Relaxed structures from a DFT study of interstitial H in GaN (P63mc)

They can include metastable forms and reference structures, such as a clean host or a free molecule. Learned potentials proposed many of the starting structures, and made any amorphous part.

A periodic cell (Ga36HN36, charge +1), relaxed in r2SCAN:
73
Lattice="9.5516 0 0 4.7758 8.2719 0 0 0 10.3689" pbc="T T T"
Ga 9.551 7.352 0
H 10.5 2.39 1.571
N 6.39 1.846 1.943
N 9.655 1.897 1.907
N 7.934 4.606 1.948
N 6.366 7.323 1.948
N 12.756 7.365 1.943
N 3.174 1.824 1.961
N 4.758 4.583 1.951
N 11.127 4.59 1.96
N 9.556 7.353 1.954
Ga 4.788 0.917 2.594
Ga 7.916 0.892 2.603
Ga 3.178 3.671 2.608
Ga 6.351 3.684 2.598
Ga 4.776 6.412 2.597
Ga 7.965 6.436 2.597
Ga 11.149 6.443 2.593
Ga 1.675 0.81 2.67
Ga 9.499 3.801 2.672
N 4.786 0.922 4.542
N 7.984 0.933 4.526
N 6.368 3.682 4.543
N 4.781 6.431 4.543
N 7.966 6.437 4.545
N 11.152 6.44 4.541
N 1.603 0.91 4.578
N 3.183 3.675 4.551
N 9.549 3.69 4.578
Ga 3.201 1.844 5.2
Ga 6.371 1.848 5.181
Ga 9.565 1.846 5.197
Ga 4.774 4.594 5.192
Ga 7.945 4.608 5.206
Ga 11.158 4.608 5.2
Ga 6.371 7.334 5.205
Ga 9.557 7.355 5.189
Ga 12.746 7.351 5.181
N 3.182 1.834 7.144
N 6.362 1.835 7.129
N 9.546 1.833 7.144
N 4.767 4.589 7.14
N 7.949 4.595 7.145
N 11.141 4.594 7.144
N 6.364 7.34 7.145
N 9.548 7.348 7.14
N 12.732 7.346 7.128
Ga 1.595 0.907 7.761
Ga 4.773 0.913 7.776
Ga 7.943 0.908 7.751
Ga 3.178 3.671 7.782
Ga 6.358 3.673 7.776
Ga 9.544 3.683 7.761
Ga 4.77 6.424 7.775
Ga 7.958 6.431 7.784
Ga 11.139 6.432 7.775
N 1.587 0.912 9.722
N 4.769 0.918 9.732
N 7.925 0.898 9.711
N 3.176 3.671 9.738
N 6.364 3.676 9.729
N 9.543 3.675 9.722
N 4.774 6.429 9.729
N 7.961 6.434 9.735
N 11.139 6.428 9.732
Ga 9.508 1.813 10.206
Ga 3.182 1.833 10.362
Ga 6.353 1.844 10.355
Ga 4.77 4.592 10.366
Ga 7.953 4.597 10.36
Ga 11.138 4.596 10.362
Ga 6.366 7.346 10.36
Ga 12.734 7.337 10.355

A periodic cell (Ga36HN36, charge -1), relaxed in r2SCAN:
73
Lattice="9.5516 0 0 4.7758 8.2719 0 0 0 10.3689" pbc="T T T"
Ga 3.179 1.833 0.014
Ga 6.384 1.832 0.017
Ga 4.78 4.61 0.017
N 9.554 1.908 1.866
N 7.96 4.591 1.94
N 11.143 4.592 1.939
N 6.435 7.314 1.867
N 9.552 7.348 1.937
N 12.672 7.314 1.871
N 3.16 1.82 1.961
N 6.396 1.817 1.964
N 4.775 4.627 1.964
Ga 1.495 0.858 2.605
Ga 4.777 0.921 2.576
Ga 8.063 0.857 2.611
Ga 3.189 3.671 2.577
Ga 6.362 3.67 2.578
Ga 9.552 3.68 2.566
Ga 7.968 6.426 2.565
Ga 11.136 6.426 2.565
Ga 4.778 6.55 2.613
H 4.777 8.268 3.228
N 4.78 0.923 4.535
N 3.192 3.674 4.535
N 6.368 3.674 4.536
N 9.556 3.674 4.527
N 7.962 6.434 4.526
N 11.148 6.434 4.526
N 1.635 0.941 4.58
N 7.921 0.942 4.588
N 4.78 6.385 4.59
Ga 3.203 1.846 5.186
Ga 6.355 1.847 5.188
Ga 9.555 1.824 5.162
Ga 4.779 4.576 5.189
Ga 7.958 4.592 5.157
Ga 11.154 4.592 5.157
Ga 6.361 7.359 5.163
Ga 9.555 7.359 5.157
Ga 12.749 7.358 5.165
N 3.194 1.841 7.141
N 6.357 1.841 7.144
N 9.551 1.837 7.122
N 4.776 4.579 7.145
N 7.954 4.589 7.113
N 11.148 4.589 7.113
N 6.37 7.349 7.123
N 12.732 7.348 7.125
N 9.551 7.356 7.112
Ga 9.551 3.678 7.749
Ga 7.964 6.428 7.749
Ga 11.138 6.428 7.75
Ga 1.596 0.919 7.752
Ga 4.775 0.917 7.784
Ga 7.955 0.918 7.753
Ga 3.184 3.672 7.784
Ga 6.367 3.672 7.786
Ga 4.775 6.426 7.753
N 1.599 0.92 9.697
N 4.782 0.92 9.734
N 7.963 0.92 9.699
N 3.189 3.677 9.735
N 6.372 3.676 9.736
N 9.556 3.692 9.691
N 4.781 6.433 9.699
N 7.978 6.426 9.69
N 11.136 6.427 9.691
Ga 9.557 1.851 10.324
Ga 6.384 7.347 10.324
Ga 12.73 7.347 10.326
Ga 7.968 4.598 10.359
Ga 11.145 4.598 10.359
Ga 9.556 7.35 10.358

A periodic cell (Ga36HN36, atomic moments summing to 0.7 μB), relaxed in r2SCAN:
73
Lattice="9.5516 0 0 4.7758 8.2719 0 0 0 10.3689" pbc="T T T"
N 3.18 1.833 1.942
N 6.371 1.832 1.942
N 9.552 1.856 1.912
N 4.775 4.598 1.94
N 7.959 4.59 1.937
N 11.143 4.591 1.936
N 6.388 7.338 1.912
N 12.718 7.339 1.914
N 9.552 7.35 1.937
Ga 1.579 0.908 2.569
Ga 4.775 0.917 2.575
Ga 7.973 0.909 2.57
Ga 3.184 3.674 2.574
Ga 6.366 3.674 2.574
Ga 9.552 3.676 2.572
Ga 4.777 6.447 2.569
Ga 7.965 6.427 2.572
Ga 11.14 6.428 2.571
H 4.776 8.268 3.482
N 1.61 0.928 4.544
N 4.78 0.92 4.529
N 7.95 0.929 4.546
N 3.189 3.677 4.528
N 6.374 3.678 4.527
N 9.556 3.677 4.527
N 4.782 6.417 4.545
N 7.966 6.434 4.527
N 11.148 6.434 4.526
Ga 3.199 1.846 5.177
Ga 6.36 1.846 5.177
Ga 9.557 1.843 5.176
Ga 4.78 4.582 5.177
Ga 7.964 4.596 5.167
Ga 11.148 4.596 5.167
Ga 6.376 7.352 5.174
Ga 9.557 7.355 5.167
Ga 12.737 7.352 5.174
N 3.187 1.835 7.127
N 6.364 1.836 7.127
N 9.552 1.835 7.125
N 4.775 4.587 7.128
N 7.957 4.59 7.118
N 11.145 4.59 7.118
N 6.368 7.347 7.124
N 9.552 7.35 7.118
N 12.734 7.348 7.124
Ga 1.593 0.915 7.757
Ga 4.776 0.912 7.766
Ga 7.958 0.916 7.757
Ga 3.181 3.672 7.765
Ga 6.368 3.672 7.766
Ga 9.551 3.676 7.756
Ga 4.775 6.428 7.758
Ga 7.962 6.427 7.755
Ga 11.141 6.427 7.756
N 1.599 0.92 9.708
N 4.78 0.92 9.718
N 7.963 0.921 9.708
N 3.188 3.677 9.717
N 6.372 3.677 9.718
N 9.556 3.682 9.706
N 4.781 6.432 9.709
N 7.971 6.43 9.705
N 11.145 6.432 9.706
Ga 9.557 1.843 10.336
Ga 6.378 7.35 10.336
Ga 12.737 7.352 10.339
Ga 3.187 1.838 10.358
Ga 6.373 1.838 10.358
Ga 4.779 4.596 10.356
Ga 7.964 4.596 10.355
Ga 11.147 4.596 10.354
Ga 9.557 7.353 10.355

A periodic cell (Ga36HN36, charge +1), relaxed in r2SCAN:
73
Lattice="9.5516 0 0 4.7758 8.2719 0 0 0 10.3689" pbc="T T T"
Ga 3.173 1.846 -0.001
N 6.337 1.833 1.928
N 9.523 1.823 1.941
N 4.759 4.589 1.94
N 11.124 4.586 1.944
N 6.354 7.349 1.944
N 9.534 7.349 1.941
N 12.718 7.3 1.916
N 3.161 1.836 1.95
N 7.943 4.586 1.951
Ga 7.919 0.857 2.391
Ga 1.572 0.913 2.577
Ga 4.749 0.913 2.577
Ga 3.167 3.673 2.58
Ga 6.346 3.674 2.574
Ga 9.539 3.67 2.572
Ga 4.775 6.421 2.568
Ga 7.945 6.427 2.58
Ga 11.112 6.419 2.57
H 8.106 1.967 4.06
N 1.6 0.914 4.534
N 4.754 0.92 4.532
N 7.931 1.049 4.506
N 3.175 3.689 4.534
N 6.354 3.686 4.534
N 9.546 3.67 4.541
N 7.958 6.43 4.534
N 4.775 6.461 4.522
N 11.143 6.471 4.525
Ga 3.18 1.851 5.179
Ga 6.257 1.881 5.229
Ga 4.76 4.614 5.172
Ga 7.951 4.602 5.188
Ga 11.144 4.617 5.171
Ga 12.743 7.323 5.166
Ga 6.379 7.354 5.182
Ga 9.534 7.361 5.181
Ga 9.687 1.877 5.278
N 3.166 1.847 7.128
N 6.343 1.848 7.148
N 4.758 4.608 7.12
N 7.946 4.597 7.132
N 11.132 4.608 7.119
N 6.36 7.359 7.128
N 9.536 7.36 7.126
N 12.724 7.386 7.097
N 9.552 1.847 7.173
Ga 1.597 0.913 7.797
Ga 4.748 0.92 7.779
Ga 7.942 0.937 7.776
Ga 3.17 3.685 7.769
Ga 6.349 3.696 7.775
Ga 9.541 3.702 7.784
Ga 4.769 6.444 7.759
Ga 7.948 6.436 7.773
Ga 11.127 6.445 7.757
N 1.587 0.92 9.735
N 4.756 0.922 9.723
N 7.945 0.922 9.726
N 3.173 3.681 9.721
N 6.358 3.688 9.721
N 9.542 3.684 9.727
N 4.769 6.439 9.708
N 7.951 6.436 9.723
N 11.131 6.436 9.706
Ga 9.549 1.846 10.343
Ga 6.341 1.851 10.334
Ga 12.725 7.338 10.323
Ga 4.764 4.602 10.353
Ga 7.95 4.601 10.365
Ga 11.135 4.6 10.357
Ga 6.362 7.353 10.361
Ga 9.54 7.356 10.355

A periodic cell (Ga36HN36, charge +1), relaxed in r2SCAN:
73
Lattice="9.5516 0 0 4.7758 8.2719 0 0 0 10.3689" pbc="T T T"
Ga 3.184 1.847 0.015
Ga 6.364 1.849 0.011
Ga 4.777 4.599 0.004
Ga 7.951 4.605 0.01
Ga 11.153 4.604 0.009
Ga 6.363 7.356 0.014
Ga 9.554 7.357 0.007
Ga 12.741 7.353 0.009
H 9.68 1.704 1.211
N 3.178 1.829 1.966
N 6.376 1.833 1.96
N 4.775 4.592 1.951
N 7.964 4.586 1.96
N 11.14 4.589 1.958
N 9.552 7.349 1.953
N 6.369 7.356 1.967
N 12.737 7.354 1.959
N 9.567 1.819 2.213
Ga 4.779 0.912 2.592
Ga 3.187 3.674 2.596
Ga 6.363 3.675 2.595
Ga 9.554 3.721 2.644
Ga 4.776 6.427 2.596
Ga 7.965 6.43 2.592
Ga 11.139 6.433 2.59
Ga 1.658 0.877 2.697
Ga 7.914 0.886 2.656
N 4.782 0.917 4.542
N 3.191 3.678 4.543
N 6.367 3.68 4.543
N 4.781 6.432 4.545
N 7.967 6.436 4.541
N 11.145 6.438 4.539
N 1.607 0.914 4.629
N 7.962 0.919 4.6
N 9.556 3.679 4.593
Ga 6.355 1.849 5.184
Ga 9.555 1.84 5.225
Ga 3.213 1.852 5.195
Ga 4.778 4.598 5.189
Ga 7.947 4.606 5.179
Ga 11.164 4.608 5.179
Ga 6.374 7.327 5.195
Ga 12.738 7.334 5.184
Ga 9.555 7.354 5.188
N 3.203 1.85 7.138
N 6.341 1.85 7.13
N 4.772 4.595 7.143
N 7.933 4.613 7.126
N 11.163 4.609 7.126
N 6.366 7.325 7.139
N 12.733 7.326 7.129
N 9.549 7.354 7.145
N 9.546 1.843 7.244
Ga 1.661 0.876 7.709
Ga 7.88 0.875 7.704
Ga 9.547 3.772 7.7
Ga 4.773 0.918 7.795
Ga 3.187 3.681 7.787
Ga 6.358 3.68 7.782
Ga 4.772 6.425 7.788
Ga 7.959 6.436 7.793
Ga 11.14 6.435 7.788
N 1.617 0.91 9.695
N 4.774 0.926 9.745
N 7.924 0.905 9.685
Ga 9.54 1.862 9.673
N 3.181 3.679 9.738
N 6.372 3.679 9.734
N 9.55 3.739 9.681
N 4.777 6.441 9.739
N 7.956 6.442 9.742
N 11.148 6.439 9.739

A periodic cell (Ga70HN70, charge +1), relaxed in r2SCAN:
141
Lattice="9.5516 5.5146 -5.1844 3.1839 11.0292 5.1844 11.1435 -2.7573 5.1844" pbc="T T T"
H 9.661 7.239 -3.983
N 7.959 4.599 -3.231
N 11.142 4.603 -3.224
N 9.565 7.336 -2.98
Ga 6.365 3.672 -2.586
Ga 9.551 3.681 -2.583
Ga 7.908 6.401 -2.535
Ga 11.213 6.395 -2.497
N 1.618 0.906 -0.681
N 6.369 3.678 -0.634
N 9.552 3.684 -0.634
N 12.736 3.679 -0.639
N 15.92 3.676 -0.634
N 7.954 6.429 -0.603
N 11.164 6.424 -0.576
N 14.333 6.436 -0.627
N 9.554 9.195 -0.607
N 12.738 9.189 -0.624
N 11.148 11.946 -0.629
Ga 3.188 1.846 0.014
Ga 6.362 1.843 0.007
Ga 9.538 1.846 -0.014
Ga 12.749 1.844 -0.017
Ga 4.779 4.597 0.009
Ga 7.958 4.59 0.022
Ga 11.148 4.58 0.029
Ga 14.326 4.597 0.005
Ga 17.501 4.602 0.005
Ga 9.554 7.35 0.024
Ga 6.363 7.353 0.022
Ga 12.752 7.36 0.035
Ga 15.923 7.357 0.009
Ga 7.956 10.112 0.015
Ga 11.151 10.111 0.021
Ga 14.33 10.112 0.013
Ga 12.739 12.866 0.009
N 9.528 1.86 1.938
N 12.76 1.858 1.935
N 4.768 -0.914 1.959
N 3.18 1.836 1.965
N 6.365 1.843 1.959
N 15.922 1.84 1.957
N 1.591 4.59 1.958
N 4.771 4.593 1.962
N 7.954 4.599 1.969
N 11.144 4.59 1.973
N 14.332 4.599 1.956
N 17.516 4.592 1.954
N 6.366 7.349 1.969
N 19.11 7.344 1.954
N 9.55 7.352 1.968
N 12.743 7.357 1.981
N 15.927 7.353 1.964
N 7.957 10.111 1.965
N 11.148 10.112 1.971
N 14.329 10.112 1.968
N 17.511 10.108 1.964
N 9.554 12.869 1.955
N 12.739 12.874 1.963
N 15.918 12.867 1.964
Ga 11.144 1.015 2.508
Ga 4.782 0.921 2.605
Ga 7.952 0.925 2.592
Ga 14.334 0.922 2.592
Ga 3.186 3.676 2.61
Ga 6.364 3.679 2.605
Ga 9.542 3.693 2.607
Ga 12.745 3.69 2.603
Ga 15.916 3.676 2.599
Ga 4.776 6.43 2.605
Ga 7.958 6.435 2.608
Ga 11.144 6.434 2.6
Ga 14.335 6.433 2.599
Ga 17.515 6.43 2.6
Ga 20.699 6.483 2.642
Ga 6.376 9.178 2.606
Ga 9.551 9.191 2.599
Ga 12.74 9.196 2.611
Ga 15.919 9.192 2.604
Ga 19.103 9.189 2.593
Ga 7.973 11.947 2.6
Ga 14.328 11.947 2.604
Ga 17.515 11.949 2.59
Ga 11.144 11.953 2.594
Ga 15.92 14.702 2.595
N 9.511 -1.86 4.492
Ga 11.13 -0.905 4.491
N 7.964 0.917 4.546
N 14.326 0.916 4.547
N 11.145 0.971 4.492
N 11.14 6.428 4.55
N 14.332 6.425 4.548
N 17.517 6.428 4.549
N 3.184 9.195 4.548
N 9.544 9.19 4.549
N 19.107 9.185 4.544
N 17.518 11.949 4.541
N 20.697 11.947 4.55
N 11.136 11.954 4.544
N 6.368 3.676 4.556
N 9.55 3.675 4.558
N 12.739 3.673 4.554
N 15.923 3.675 4.551
N 4.776 6.433 4.556
N 7.959 6.435 4.559
N 6.362 9.195 4.558
N 12.737 9.193 4.574
N 15.915 9.191 4.568
N 14.326 11.945 4.568
N 7.953 11.951 4.553
Ga 9.541 1.843 5.19
Ga 12.749 1.843 5.193
Ga 7.957 4.598 5.195
Ga 11.145 4.593 5.191
Ga 14.331 4.591 5.194
Ga 12.735 7.336 5.169
Ga 15.921 7.339 5.174
Ga 6.366 7.352 5.195
Ga 9.553 7.354 5.189
Ga 4.771 10.105 5.195
Ga 7.957 10.112 5.192
Ga 11.127 10.118 5.169
Ga 14.326 10.11 5.204
Ga 17.523 10.114 5.168
Ga 20.695 10.106 5.187
Ga 19.104 12.867 5.188
Ga 22.287 12.857 5.188
N 11.144 4.586 7.143
N 14.329 4.591 7.146
N 12.73 7.322 7.122
N 15.925 7.327 7.126
N 9.555 7.354 7.142
N 11.112 10.122 7.121
N 17.536 10.119 7.121
N 14.324 10.113 7.222
Ga 12.652 9.144 7.692
Ga 15.993 9.149 7.701
Ga 12.739 3.677 7.787
Ga 11.133 6.418 7.782
Ga 14.328 6.425 7.778
Ga 9.533 9.19 7.783

A periodic cell (Ga70HN70, charge -1), relaxed in r2SCAN:
141
Lattice="9.5516 5.5146 -5.1844 3.1839 11.0292 5.1844 11.1435 -2.7573 5.1844" pbc="T T T"
N 7.881 4.552 -3.296
N 11.219 4.552 -3.298
N 9.553 7.438 -3.298
Ga 6.344 3.663 -2.601
Ga 9.551 3.801 -2.557
Ga 8.066 6.372 -2.557
Ga 11.038 6.372 -2.558
H 9.553 5.514 -1.94
N 1.592 0.918 -0.658
N 9.551 3.628 -0.581
N 6.367 3.676 -0.64
N 12.737 3.677 -0.643
N 15.926 3.674 -0.631
N 14.34 6.434 -0.63
N 7.917 6.459 -0.582
N 11.188 6.458 -0.582
N 9.554 9.191 -0.644
N 12.743 9.2 -0.63
N 11.145 11.954 -0.63
Ga 3.169 1.829 0.028
Ga 6.365 1.841 0.006
Ga 9.547 1.815 0.014
Ga 12.733 1.841 -0.007
Ga 4.776 4.592 0.006
Ga 7.967 4.601 0.002
Ga 11.135 4.601 -0.001
Ga 14.328 4.594 0.002
Ga 17.526 4.585 0.026
Ga 9.552 7.343 -0.001
Ga 6.345 7.361 0.015
Ga 12.757 7.365 0.019
Ga 15.927 7.35 0.007
Ga 7.962 10.107 -0.007
Ga 11.143 10.111 0.002
Ga 14.329 10.118 0.007
Ga 12.734 12.886 0.026
N 12.732 1.84 1.947
N 7.959 10.107 1.947
N 4.799 -0.92 1.958
N 3.148 1.818 1.976
N 6.361 1.837 1.962
N 9.544 1.827 1.967
N 15.896 1.834 1.955
N 1.603 4.617 1.958
N 4.77 4.591 1.962
N 7.956 4.594 1.964
N 11.147 4.594 1.961
N 14.335 4.594 1.957
N 17.546 4.573 1.974
N 15.928 7.349 1.96
N 6.352 7.351 1.968
N 9.552 7.357 1.961
N 12.748 7.36 1.975
N 19.097 7.369 1.952
N 11.146 10.118 1.957
N 14.328 10.12 1.96
N 17.512 10.111 1.952
N 9.536 12.85 1.955
N 12.733 12.91 1.975
N 15.93 12.855 1.952
Ga 4.753 0.921 2.598
Ga 7.953 0.914 2.603
Ga 11.142 0.923 2.585
Ga 14.316 0.916 2.598
Ga 3.174 3.656 2.598
Ga 6.366 3.676 2.597
Ga 9.551 3.673 2.588
Ga 12.739 3.676 2.591
Ga 15.941 3.674 2.594
Ga 4.767 6.431 2.604
Ga 7.955 6.436 2.588
Ga 11.146 6.436 2.588
Ga 14.335 6.432 2.598
Ga 17.525 6.412 2.591
Ga 20.698 6.457 2.579
Ga 6.37 9.188 2.585
Ga 9.553 9.195 2.591
Ga 12.737 9.199 2.598
Ga 15.919 9.191 2.59
Ga 19.102 9.195 2.59
Ga 7.951 11.941 2.598
Ga 17.514 11.945 2.59
Ga 11.152 11.969 2.594
Ga 14.315 11.972 2.591
Ga 15.941 14.697 2.58
N 9.553 -1.84 4.527
N 11.148 0.936 4.527
N 9.551 3.676 4.545
N 12.736 3.676 4.544
N 15.908 3.672 4.55
N 7.96 6.432 4.545
N 11.143 6.432 4.545
N 14.328 6.431 4.55
N 17.506 6.439 4.547
N 3.184 9.192 4.528
N 6.388 9.186 4.526
N 9.553 9.19 4.544
N 12.734 9.191 4.55
N 15.919 9.19 4.542
N 19.101 9.189 4.541
N 11.135 11.939 4.549
N 14.329 11.941 4.547
N 17.509 11.946 4.541
N 20.677 11.937 4.522
N 7.964 0.911 4.556
N 14.325 0.912 4.553
N 6.368 3.676 4.553
N 4.771 6.441 4.557
N 7.953 11.949 4.553
Ga 11.145 -0.905 5.16
Ga 9.555 1.838 5.184
Ga 12.737 1.84 5.191
Ga 7.962 4.596 5.183
Ga 11.144 4.593 5.18
Ga 14.324 4.592 5.186
Ga 6.37 7.356 5.184
Ga 9.55 7.354 5.18
Ga 12.734 7.352 5.18
Ga 15.918 7.355 5.179
Ga 4.79 10.102 5.159
Ga 7.964 10.111 5.191
Ga 11.139 10.108 5.186
Ga 14.329 10.108 5.179
Ga 17.511 10.11 5.181
Ga 20.69 10.109 5.188
Ga 19.099 12.863 5.188
Ga 22.273 12.859 5.161
N 11.144 4.594 7.132
N 14.327 4.599 7.137
N 9.55 7.355 7.132
N 12.733 7.352 7.13
N 15.921 7.354 7.13
N 11.146 10.109 7.137
N 14.329 10.112 7.13
N 17.51 10.11 7.132
Ga 12.739 3.686 7.786
Ga 11.138 6.431 7.765
Ga 14.328 6.435 7.77
Ga 9.562 9.191 7.786
Ga 12.737 9.192 7.769
Ga 15.92 9.192 7.769

A periodic cell (Ga70HN70, atomic moments summing to 0.7 μB), relaxed in r2SCAN:
141
Lattice="9.5516 5.5146 -5.1844 3.1839 11.0292 5.1844 11.1435 -2.7573 5.1844" pbc="T T T"
N 11.165 4.584 -3.25
N 9.552 7.378 -3.25
N 7.937 4.583 -3.249
Ga 6.357 3.671 -2.593
Ga 9.551 3.688 -2.596
Ga 7.97 6.428 -2.596
Ga 11.136 6.43 -2.596
H 9.551 5.513 -1.714
N 1.593 0.919 -0.645
N 6.364 3.674 -0.638
N 9.551 3.655 -0.62
N 12.738 3.676 -0.642
N 15.922 3.675 -0.634
N 7.941 6.444 -0.619
N 11.163 6.444 -0.62
N 14.335 6.433 -0.634
N 9.553 9.192 -0.642
N 12.74 9.196 -0.634
N 11.144 11.949 -0.634
Ga 3.182 1.838 0.003
Ga 6.366 1.836 0.003
Ga 9.55 1.818 0.004
Ga 12.736 1.837 -0.006
Ga 4.773 4.595 0.003
Ga 7.952 4.591 0.007
Ga 11.149 4.592 0.005
Ga 14.328 4.594 0.002
Ga 17.515 4.594 0.002
Ga 6.349 7.362 0.004
Ga 9.552 7.359 0.005
Ga 12.753 7.362 0.009
Ga 15.926 7.353 0.004
Ga 7.96 10.111 -0.006
Ga 11.144 10.111 0.002
Ga 14.331 10.114 0.004
Ga 12.737 12.87 0.003
N 12.735 1.84 1.947
N 7.96 10.11 1.947
N 4.784 -0.918 1.955
N 3.183 1.838 1.957
N 6.367 1.838 1.956
N 9.55 1.835 1.955
N 15.912 1.838 1.954
N 1.597 4.603 1.956
N 4.775 4.595 1.956
N 7.958 4.595 1.957
N 11.145 4.596 1.956
N 14.328 4.596 1.955
N 17.514 4.594 1.956
N 6.363 7.354 1.955
N 9.552 7.355 1.956
N 12.739 7.356 1.961
N 15.921 7.353 1.956
N 19.102 7.358 1.951
N 11.144 10.111 1.955
N 14.328 10.112 1.956
N 17.512 10.111 1.951
N 9.547 12.863 1.954
N 12.735 12.871 1.956
N 15.923 12.865 1.951
Ga 4.775 0.919 2.598
Ga 7.959 0.918 2.596
Ga 11.145 0.921 2.588
Ga 14.323 0.918 2.592
Ga 3.183 3.676 2.597
Ga 6.367 3.676 2.596
Ga 9.552 3.675 2.59
Ga 12.736 3.676 2.594
Ga 15.921 3.676 2.594
Ga 4.774 6.434 2.596
Ga 7.958 6.436 2.59
Ga 11.144 6.435 2.594
Ga 14.33 6.433 2.597
Ga 17.514 6.433 2.592
Ga 20.697 6.445 2.587
Ga 6.369 9.193 2.588
Ga 9.55 9.193 2.594
Ga 12.736 9.195 2.597
Ga 15.921 9.192 2.592
Ga 19.104 9.195 2.59
Ga 7.955 11.947 2.592
Ga 17.515 11.948 2.59
Ga 11.143 11.951 2.594
Ga 14.328 11.952 2.592
Ga 15.929 14.703 2.588
N 9.555 -1.839 4.543
N 7.964 0.918 4.548
N 11.147 0.924 4.538
N 14.327 0.917 4.546
N 6.37 3.676 4.549
N 9.553 3.676 4.543
N 12.735 3.676 4.546
N 15.912 3.675 4.547
N 4.778 6.436 4.549
N 7.961 6.434 4.543
N 11.144 6.433 4.546
N 14.326 6.432 4.549
N 17.508 6.438 4.545
N 3.186 9.192 4.543
N 6.374 9.191 4.538
N 9.551 9.19 4.546
N 12.734 9.189 4.549
N 15.92 9.191 4.544
N 19.104 9.191 4.542
N 7.958 11.948 4.546
N 11.139 11.942 4.547
N 14.33 11.943 4.545
N 17.512 11.948 4.542
N 20.692 11.945 4.543
Ga 11.146 -0.913 5.174
Ga 9.556 1.839 5.183
Ga 12.737 1.839 5.187
Ga 7.963 4.597 5.183
Ga 11.144 4.595 5.185
Ga 14.323 4.595 5.187
Ga 6.371 7.356 5.183
Ga 9.552 7.353 5.185
Ga 12.734 7.352 5.186
Ga 15.916 7.355 5.182
Ga 4.782 10.109 5.174
Ga 7.962 10.111 5.187
Ga 11.141 10.106 5.187
Ga 14.327 10.106 5.181
Ga 17.513 10.111 5.178
Ga 20.693 10.109 5.186
Ga 19.102 12.865 5.186
Ga 22.284 12.865 5.176
N 11.146 4.597 7.137
N 14.328 4.597 7.139
N 9.553 7.355 7.137
N 12.735 7.353 7.139
N 15.919 7.354 7.135
N 11.144 10.11 7.138
N 14.327 10.111 7.135
N 17.511 10.111 7.132
Ga 12.736 3.681 7.782
Ga 11.142 6.434 7.777
Ga 14.328 6.434 7.776
Ga 9.555 9.191 7.782
Ga 12.736 9.192 7.776
Ga 15.921 9.193 7.772

A periodic cell (Ga36HN36, charge +1), relaxed in r2SCAN:
73
Lattice="9.5516 0 0 4.7758 8.2719 0 0 0 10.3689" pbc="T T T"
Ga 3.178 1.844 0
Ga 6.357 1.844 0.009
Ga 9.547 1.85 0.003
Ga 7.959 4.602 0.002
Ga 11.139 4.604 0.005
Ga 9.543 7.361 0
N 4.775 4.606 1.949
N 6.389 7.379 1.935
N 12.731 7.368 1.95
N 3.176 1.849 1.956
N 6.355 1.845 1.96
N 9.543 1.85 1.956
N 7.954 4.603 1.955
N 11.142 4.609 1.96
N 9.546 7.361 1.955
Ga 4.807 6.466 2.443
Ga 1.583 0.941 2.581
Ga 4.765 0.926 2.591
Ga 7.951 0.935 2.586
Ga 3.18 3.683 2.582
Ga 6.365 3.682 2.584
Ga 9.549 3.689 2.589
Ga 7.962 6.436 2.579
Ga 11.134 6.449 2.585
H 3.811 5.883 4.175
N 1.561 0.915 4.539
N 4.762 0.927 4.546
N 7.951 0.956 4.543
N 6.383 3.672 4.542
N 9.558 3.694 4.544
N 4.658 6.38 4.503
N 7.927 6.432 4.537
N 3.19 3.691 4.55
N 11.143 6.457 4.551
Ga 3.169 1.839 5.187
Ga 6.353 1.844 5.194
Ga 9.539 1.867 5.195
Ga 7.966 4.594 5.192
Ga 11.138 4.608 5.198
Ga 6.405 7.39 5.203
Ga 9.53 7.364 5.187
Ga 4.818 4.479 5.266
Ga 12.641 7.47 5.266
N 3.163 1.837 7.134
N 6.35 1.841 7.142
N 9.533 1.847 7.14
N 7.946 4.593 7.138
N 11.134 4.602 7.142
N 6.331 7.345 7.123
N 9.528 7.355 7.134
N 4.768 4.588 7.173
N 12.714 7.368 7.174
Ga 1.569 0.928 7.775
Ga 4.757 0.921 7.781
Ga 7.945 0.944 7.804
Ga 3.159 3.669 7.792
Ga 6.37 3.671 7.806
Ga 9.543 3.685 7.786
Ga 4.75 6.431 7.796
Ga 7.944 6.428 7.774
Ga 11.114 6.433 7.791
N 1.585 0.93 9.723
N 4.768 0.926 9.732
N 7.952 0.934 9.744
N 3.177 3.682 9.736
N 6.367 3.681 9.744
N 9.549 3.686 9.734
N 4.77 6.443 9.741
N 7.954 6.439 9.721
N 11.133 6.441 9.736
Ga 6.374 7.368 10.343
Ga 4.771 4.594 10.358
Ga 12.719 7.367 10.359
